Relaxed structures: Ga5N2P2Sb

In Ga5N2P2Sb, every Ga atom was replaced by B, Al or In. Each began in the structure of Ga5N2P2Sb, and the atoms and the lattice relaxed within its symmetry.

Ga5N2P2Sb (R3m), relaxed in N12 (VASP):
{"group": "R3m", "cell": {"a": 3.631, "c": 46.511}, "sites": [["Ga", "3a", 0, 0, 0.1886], ["Ga", "3a", 0, 0, 0.4009], ["Ga", "3a", 0, 0, 0.6125], ["Ga", "3a", 0, 0, 0.8038], ["Ga", "3a", 0, 0, 0.998], ["N", "3a", 0, 0, 0.6533], ["N", "3a", 0, 0, 0.846], ["P", "3a", 0, 0, 0.0485], ["P", "3a", 0, 0, 0.4511], ["Sb", "3a", 0, 0, 0.2474]]}

Ga5N2P2Sb (R3m), relaxed in r2SCAN+SOC (our DFT code):
{"group": "R3m", "cell": {"a": 3.671, "c": 46.357}, "sites": [["Ga", "3a", 0, 0, 0.1894], ["Ga", "3a", 0, 0, 0.4006], ["Ga", "3a", 0, 0, 0.6118], ["Ga", "3a", 0, 0, 0.8036], ["Ga", "3a", 0, 0, 0.9977], ["N", "3a", 0, 0, 0.6531], ["N", "3a", 0, 0, 0.8461], ["P", "3a", 0, 0, 0.0485], ["P", "3a", 0, 0, 0.4511], ["Sb", "3a", 0, 0, 0.2481]]}

Ga5N2P2Sb (R3m), relaxed in HSEsol (our DFT code):
{"group": "R3m", "cell": {"a": 3.639, "c": 45.98}, "sites": [["Ga", "3a", 0, 0, 0.0027], ["Ga", "3a", 0, 0, 0.1959], ["Ga", "3a", 0, 0, 0.3887], ["Ga", "3a", 0, 0, 0.5994], ["Ga", "3a", 0, 0, 0.81], ["N", "3a", 0, 0, 0.1535], ["N", "3a", 0, 0, 0.3472], ["P", "3a", 0, 0, 0.5488], ["P", "3a", 0, 0, 0.9518], ["Sb", "3a", 0, 0, 0.752]]}

Ga5N2P2Sb (R3m), relaxed in HSE06 (our DFT code):
{"group": "R3m", "cell": {"a": 3.672, "c": 46.347}, "sites": [["Ga", "3a", 0, 0, 0.0026], ["Ga", "3a", 0, 0, 0.1961], ["Ga", "3a", 0, 0, 0.3886], ["Ga", "3a", 0, 0, 0.5994], ["Ga", "3a", 0, 0, 0.8101], ["N", "3a", 0, 0, 0.1537], ["N", "3a", 0, 0, 0.3472], ["P", "3a", 0, 0, 0.5488], ["P", "3a", 0, 0, 0.9517], ["Sb", "3a", 0, 0, 0.7519]]}

Ga5N2P2Sb (R3m), relaxed in optB88-vdW (CP2K):
{"group": "R3m", "cell": {"a": 3.722, "c": 47.421}, "sites": [["Ga", "3a", 0, 0, 0.0014], ["Ga", "3a", 0, 0, 0.1971], ["Ga", "3a", 0, 0, 0.3871], ["Ga", "3a", 0, 0, 0.5992], ["Ga", "3a", 0, 0, 0.8121], ["N", "3a", 0, 0, 0.1547], ["N", "3a", 0, 0, 0.3462], ["P", "3a", 0, 0, 0.5492], ["P", "3a", 0, 0, 0.951], ["Sb", "3a", 0, 0, 0.7521]]}

B5N2P2Sb (R3m), unstable to distortion according to a learned potential, relaxed in r2SCAN (our DFT code):
{"group": "R3m", "cell": {"a": 3.084, "c": 38.509}, "sites": [["B", "3a", 0, 0, 0.0012], ["B", "3a", 0, 0, 0.1972], ["B", "3a", 0, 0, 0.3872], ["B", "3a", 0, 0, 0.5999], ["B", "3a", 0, 0, 0.8104], ["N", "3a", 0, 0, 0.1558], ["N", "3a", 0, 0, 0.3477], ["P", "3a", 0, 0, 0.5491], ["P", "3a", 0, 0, 0.9508], ["Sb", "3a", 0, 0, 0.7508]]}

B5N2P2Sb (R3m), unstable to distortion according to a learned potential, relaxed in N12 (VASP) (doubtful: it relaxed to a cell whose proportions differ from the given one's by over 8%):
{"group": "R3m", "cell": {"a": 2.903, "c": 41.61}, "sites": [["B", "3a", 0, 0, 0.1997], ["B", "3a", 0, 0, 0.3758], ["B", "3a", 0, 0, 0.5978], ["B", "3a", 0, 0, 0.8174], ["B", "3a", 0, 0, 0.9954], ["N", "3a", 0, 0, 0.1626], ["N", "3a", 0, 0, 0.3401], ["P", "3a", 0, 0, 0.552], ["P", "3a", 0, 0, 0.9487], ["Sb", "3a", 0, 0, 0.7604]]}

B5N2P2Sb (R3m), unstable to distortion according to a learned potential, relaxed in r2SCAN+SOC (our DFT code):
{"group": "R3m", "cell": {"a": 3.083, "c": 38.512}, "sites": [["B", "3a", 0, 0, 0.1896], ["B", "3a", 0, 0, 0.4001], ["B", "3a", 0, 0, 0.6128], ["B", "3a", 0, 0, 0.8028], ["B", "3a", 0, 0, 0.9988], ["N", "3a", 0, 0, 0.6523], ["N", "3a", 0, 0, 0.8442], ["P", "3a", 0, 0, 0.0492], ["P", "3a", 0, 0, 0.4509], ["Sb", "3a", 0, 0, 0.2492]]}

B5N2P2Sb (R3m), unstable to distortion according to a learned potential, relaxed in HSE06 (our DFT code):
{"group": "R3m", "cell": {"a": 3.073, "c": 38.261}, "sites": [["B", "3a", 0, 0, 0.0017], ["B", "3a", 0, 0, 0.1968], ["B", "3a", 0, 0, 0.3878], ["B", "3a", 0, 0, 0.5999], ["B", "3a", 0, 0, 0.81], ["N", "3a", 0, 0, 0.1555], ["N", "3a", 0, 0, 0.3479], ["P", "3a", 0, 0, 0.549], ["P", "3a", 0, 0, 0.9509], ["Sb", "3a", 0, 0, 0.7506]]}

B5N2P2Sb (R3m), unstable to distortion according to a learned potential, relaxed in optB88-vdW (CP2K):
{"group": "R3m", "cell": {"a": 3.124, "c": 38.515}, "sites": [["B", "3a", 0, 0, 0.1898], ["B", "3a", 0, 0, 0.3999], ["B", "3a", 0, 0, 0.6124], ["B", "3a", 0, 0, 0.8027], ["B", "3a", 0, 0, 0.9988], ["N", "3a", 0, 0, 0.6522], ["N", "3a", 0, 0, 0.8442], ["P", "3a", 0, 0, 0.0492], ["P", "3a", 0, 0, 0.451], ["Sb", "3a", 0, 0, 0.2497]]}

Al5N2P2Sb (R3m), relaxed in r2SCAN (our DFT code):
{"group": "R3m", "cell": {"a": 3.598, "c": 46.424}, "sites": [["Al", "3a", 0, 0, 0.0033], ["Al", "3a", 0, 0, 0.1947], ["Al", "3a", 0, 0, 0.3871], ["Al", "3a", 0, 0, 0.5993], ["Al", "3a", 0, 0, 0.8107], ["N", "3a", 0, 0, 0.1536], ["N", "3a", 0, 0, 0.3471], ["P", "3a", 0, 0, 0.5486], ["P", "3a", 0, 0, 0.9528], ["Sb", "3a", 0, 0, 0.7529]]}

Al5N2P2Sb (R3m), relaxed in N12 (VASP):
{"group": "R3m", "cell": {"a": 3.477, "c": 46.959}, "sites": [["Al", "3a", 0, 0, 0.0024], ["Al", "3a", 0, 0, 0.195], ["Al", "3a", 0, 0, 0.3841], ["Al", "3a", 0, 0, 0.5989], ["Al", "3a", 0, 0, 0.813], ["N", "3a", 0, 0, 0.1545], ["N", "3a", 0, 0, 0.3449], ["P", "3a", 0, 0, 0.5495], ["P", "3a", 0, 0, 0.953], ["Sb", "3a", 0, 0, 0.7545]]}

Al5N2P2Sb (R3m), relaxed in r2SCAN+SOC (our DFT code):
{"group": "R3m", "cell": {"a": 3.601, "c": 46.382}, "sites": [["Al", "3a", 0, 0, 0.1894], ["Al", "3a", 0, 0, 0.4007], ["Al", "3a", 0, 0, 0.6128], ["Al", "3a", 0, 0, 0.8053], ["Al", "3a", 0, 0, 0.9967], ["N", "3a", 0, 0, 0.6528], ["N", "3a", 0, 0, 0.8465], ["P", "3a", 0, 0, 0.0472], ["P", "3a", 0, 0, 0.4515], ["Sb", "3a", 0, 0, 0.2472]]}

Al5N2P2Sb (R3m), relaxed in HSE06 (our DFT code):
{"group": "R3m", "cell": {"a": 3.595, "c": 46.324}, "sites": [["Al", "3a", 0, 0, 0.0035], ["Al", "3a", 0, 0, 0.1945], ["Al", "3a", 0, 0, 0.3874], ["Al", "3a", 0, 0, 0.5993], ["Al", "3a", 0, 0, 0.8105], ["N", "3a", 0, 0, 0.1534], ["N", "3a", 0, 0, 0.3473], ["P", "3a", 0, 0, 0.5485], ["P", "3a", 0, 0, 0.9529], ["Sb", "3a", 0, 0, 0.7528]]}

Al5N2P2Sb (R3m), relaxed in optB88-vdW (CP2K):
{"group": "R3m", "cell": {"a": 3.636, "c": 46.608}, "sites": [["Al", "3a", 0, 0, 0.003], ["Al", "3a", 0, 0, 0.1952], ["Al", "3a", 0, 0, 0.387], ["Al", "3a", 0, 0, 0.5994], ["Al", "3a", 0, 0, 0.811], ["N", "3a", 0, 0, 0.154], ["N", "3a", 0, 0, 0.3469], ["P", "3a", 0, 0, 0.5487], ["P", "3a", 0, 0, 0.9524], ["Sb", "3a", 0, 0, 0.7525]]}

In5N2P2Sb (R3m), relaxed in N12 (VASP):
{"group": "R3m", "cell": {"a": 3.933, "c": 50.347}, "sites": [["In", "3a", 0, 0, 0.0018], ["In", "3a", 0, 0, 0.1968], ["In", "3a", 0, 0, 0.3886], ["In", "3a", 0, 0, 0.5992], ["In", "3a", 0, 0, 0.8102], ["N", "3a", 0, 0, 0.1535], ["N", "3a", 0, 0, 0.3464], ["P", "3a", 0, 0, 0.5494], ["P", "3a", 0, 0, 0.9517], ["Sb", "3a", 0, 0, 0.7525]]}

In5N2P2Sb (R3m), relaxed in r2SCAN+SOC (our DFT code):
{"group": "R3m", "cell": {"a": 3.965, "c": 50.518}, "sites": [["In", "3a", 0, 0, 0.1903], ["In", "3a", 0, 0, 0.4008], ["In", "3a", 0, 0, 0.6108], ["In", "3a", 0, 0, 0.8038], ["In", "3a", 0, 0, 0.9976], ["N", "3a", 0, 0, 0.6531], ["N", "3a", 0, 0, 0.8471], ["P", "3a", 0, 0, 0.048], ["P", "3a", 0, 0, 0.451], ["Sb", "3a", 0, 0, 0.2476]]}

In5N2P2Sb (R3m), relaxed in HSEsol (our DFT code):
{"group": "R3m", "cell": {"a": 3.915, "c": 50.115}, "sites": [["In", "3a", 0, 0, 0.1904], ["In", "3a", 0, 0, 0.4008], ["In", "3a", 0, 0, 0.6108], ["In", "3a", 0, 0, 0.804], ["In", "3a", 0, 0, 0.9975], ["N", "3a", 0, 0, 0.653], ["N", "3a", 0, 0, 0.8472], ["P", "3a", 0, 0, 0.0479], ["P", "3a", 0, 0, 0.4509], ["Sb", "3a", 0, 0, 0.2475]]}

In5N2P2Sb (R3m), relaxed in HSE06 (our DFT code):
{"group": "R3m", "cell": {"a": 3.955, "c": 50.512}, "sites": [["In", "3a", 0, 0, 0.1903], ["In", "3a", 0, 0, 0.4008], ["In", "3a", 0, 0, 0.6108], ["In", "3a", 0, 0, 0.8039], ["In", "3a", 0, 0, 0.9976], ["N", "3a", 0, 0, 0.653], ["N", "3a", 0, 0, 0.8471], ["P", "3a", 0, 0, 0.048], ["P", "3a", 0, 0, 0.451], ["Sb", "3a", 0, 0, 0.2476]]}

In5N2P2Sb (R3m), relaxed in optB88-vdW (CP2K):
{"group": "R3m", "cell": {"a": 4.021, "c": 51.423}, "sites": [["In", "3a", 0, 0, 0.1897], ["In", "3a", 0, 0, 0.4008], ["In", "3a", 0, 0, 0.6113], ["In", "3a", 0, 0, 0.8035], ["In", "3a", 0, 0, 0.9979], ["N", "3a", 0, 0, 0.6535], ["N", "3a", 0, 0, 0.8467], ["P", "3a", 0, 0, 0.0483], ["P", "3a", 0, 0, 0.4508], ["Sb", "3a", 0, 0, 0.2475]]}

Al5N2P2Sb (R3m), held on the lattice of Ga5N2P2Sb, relaxed in N12 (VASP):
{"group": "R3m", "cell": {"a": 3.632, "c": 46.485}, "sites": [["Al", "3a", 0, 0, 0.003], ["Al", "3a", 0, 0, 0.1954], ["Al", "3a", 0, 0, 0.3852], ["Al", "3a", 0, 0, 0.5995], ["Al", "3a", 0, 0, 0.813], ["N", "3a", 0, 0, 0.1544], ["N", "3a", 0, 0, 0.3456], ["P", "3a", 0, 0, 0.5487], ["P", "3a", 0, 0, 0.9523], ["Sb", "3a", 0, 0, 0.753]]}

Al5N2P2Sb (R3m), held on the lattice of Ga5N2P2Sb, relaxed in r2SCAN+SOC (our DFT code):
{"group": "R3m", "cell": {"a": 3.671, "c": 46.355}, "sites": [["Al", "3a", 0, 0, 0.0034], ["Al", "3a", 0, 0, 0.1948], ["Al", "3a", 0, 0, 0.3879], ["Al", "3a", 0, 0, 0.5995], ["Al", "3a", 0, 0, 0.8103], ["N", "3a", 0, 0, 0.1536], ["N", "3a", 0, 0, 0.3475], ["P", "3a", 0, 0, 0.5483], ["P", "3a", 0, 0, 0.9525], ["Sb", "3a", 0, 0, 0.7521]]}

Al5N2P2Sb (R3m), held on the lattice of Ga5N2P2Sb, relaxed in HSE06 (our DFT code):
{"group": "R3m", "cell": {"a": 3.672, "c": 46.348}, "sites": [["Al", "3a", 0, 0, 0.1899], ["Al", "3a", 0, 0, 0.4005], ["Al", "3a", 0, 0, 0.6119], ["Al", "3a", 0, 0, 0.8054], ["Al", "3a", 0, 0, 0.9963], ["N", "3a", 0, 0, 0.6523], ["N", "3a", 0, 0, 0.8465], ["P", "3a", 0, 0, 0.0474], ["P", "3a", 0, 0, 0.4518], ["Sb", "3a", 0, 0, 0.248]]}

Al5N2P2Sb (R3m), held on the lattice of Ga5N2P2Sb, relaxed in optB88-vdW (CP2K):
{"group": "R3m", "cell": {"a": 3.722, "c": 47.418}, "sites": [["Al", "3a", 0, 0, 0.1889], ["Al", "3a", 0, 0, 0.4005], ["Al", "3a", 0, 0, 0.6129], ["Al", "3a", 0, 0, 0.8045], ["Al", "3a", 0, 0, 0.9972], ["N", "3a", 0, 0, 0.6527], ["N", "3a", 0, 0, 0.8454], ["P", "3a", 0, 0, 0.0479], ["P", "3a", 0, 0, 0.4514], ["Sb", "3a", 0, 0, 0.2484]]}
